Relaxed structures: InAl2P2Sb

In InAl2P2Sb, every Sb atom was replaced by N or As. Each began in the structure of InAl2P2Sb, and the atoms and the lattice relaxed within its symmetry.

InAl2P2N (I-4m2), relaxed in PBEsol (VASP):
{"group": "I-4m2", "cell": {"a": 3.746, "c": 15.078}, "sites": [["Al", "4e", 0, 0, 0.1985], ["In", "2b", 0, 0, 0.5], ["N", "2c", 0, 0.5, 0.25], ["P", "4f", 0, 0.5, 0.6072]]}

InAl2P2N (I-4m2), relaxed in LDA (GPAW):
{"group": "I-4m2", "cell": {"a": 3.717, "c": 14.977}, "sites": [["Al", "4e", 0, 0, 0.1982], ["In", "2b", 0, 0, 0.5], ["N", "2c", 0, 0.5, 0.25], ["P", "4f", 0, 0.5, 0.6067]]}

InAl2P2N (I-4m2), relaxed in r2SCAN (GPAW):
{"group": "I-4m2", "cell": {"a": 3.735, "c": 15.356}, "sites": [["Al", "4e", 0, 0, 0.1961], ["In", "2b", 0, 0, 0.5], ["N", "2c", 0, 0.5, 0.25], ["P", "4f", 0, 0.5, 0.6062]]}

InAl2P2As (I-4m2), relaxed in LDA (GPAW):
{"group": "I-4m2", "cell": {"a": 3.98, "c": 16.863}, "sites": [["Al", "4e", 0, 0, 0.1666], ["As", "2c", 0, 0.5, 0.25], ["In", "2b", 0, 0, 0.5], ["P", "4f", 0, 0.5, 0.5903]]}

InAl2P2As (I-4m2), held on the lattice of InAl2P2Sb, relaxed in PBEsol (VASP):
{"group": "I-4m2", "cell": {"a": 4.122, "c": 17.519}, "sites": [["Al", "4e", 0, 0, 0.1667], ["As", "2c", 0, 0.5, 0.25], ["In", "2b", 0, 0, 0.5], ["P", "4f", 0, 0.5, 0.5903]]}

InAl2P2As (I-4m2), held on the lattice of InAl2P2Sb, relaxed in LDA (GPAW):
{"group": "I-4m2", "cell": {"a": 4.085, "c": 17.351}, "sites": [["Al", "4e", 0, 0, 0.1666], ["As", "2c", 0, 0.5, 0.25], ["In", "2b", 0, 0, 0.5], ["P", "4f", 0, 0.5, 0.5899]]}

InAl2P2As (I-4m2), held on the lattice of InAl2P2Sb, relaxed in r2SCAN (GPAW):
{"group": "I-4m2", "cell": {"a": 4.131, "c": 17.573}, "sites": [["Al", "4e", 0, 0, 0.167], ["As", "2c", 0, 0.5, 0.25], ["In", "2b", 0, 0, 0.5], ["P", "4f", 0, 0.5, 0.5906]]}
